Relaxed structures: Li2VBiO6

Biaxial strain was applied to Li2VBiO6 in the (0001) plane. Positive strain is tensile. The atoms and the rest of the lattice relaxed, so that the only stress is the imposed one.

Li2VBiO6 (R3), -1% biaxial strain in the (0001) plane, relaxed in PBEsol (VASP):
{"group": "R3", "cell": {"a": 5.157, "c": 14.113}, "sites": [["Bi", "3a", 0, 0, 0.1377], ["Li", "3a", 0, 0, 0.3609], ["Li", "3a", 0, 0, 0.6495], ["O", "9b", 0.0064, 0.6188, 0.5779], ["O", "9b", 0.0593, 0.3789, 0.4204], ["V", "3a", 0, 0, 0.857]]}

Li2VBiO6 (R3), +1% biaxial strain in the (0001) plane, relaxed in PBEsol (VASP):
{"group": "R3", "cell": {"a": 5.261, "c": 14.017}, "sites": [["Bi", "3a", 0, 0, 0.1385], ["Li", "3a", 0, 0, 0.3652], ["Li", "3a", 0, 0, 0.6497], ["O", "9b", 0.0093, 0.6151, 0.5771], ["O", "9b", 0.0563, 0.3835, 0.4198], ["V", "3a", 0, 0, 0.8561]]}

Li2VBiO6 (R3), +2% biaxial strain in the (0001) plane, relaxed in PBEsol (VASP):
{"group": "R3", "cell": {"a": 5.313, "c": 13.978}, "sites": [["Bi", "3a", 0, 0, 0.1388], ["Li", "3a", 0, 0, 0.3673], ["Li", "3a", 0, 0, 0.65], ["O", "9b", 0.0107, 0.6134, 0.5766], ["O", "9b", 0.055, 0.3855, 0.4195], ["V", "3a", 0, 0, 0.8556]]}

Li2VBiO6 (R3), +2% biaxial strain in the (0001) plane, other dimensions held, relaxed in PBEsol (VASP):
{"group": "R3", "cell": {"a": 5.313, "c": 14.06}, "sites": [["Bi", "3a", 0, 0, 0.1391], ["Li", "3a", 0, 0, 0.3677], ["Li", "3a", 0, 0, 0.6506], ["O", "9b", 0.011, 0.6135, 0.5761], ["O", "9b", 0.0547, 0.3856, 0.4196], ["V", "3a", 0, 0, 0.8553]]}
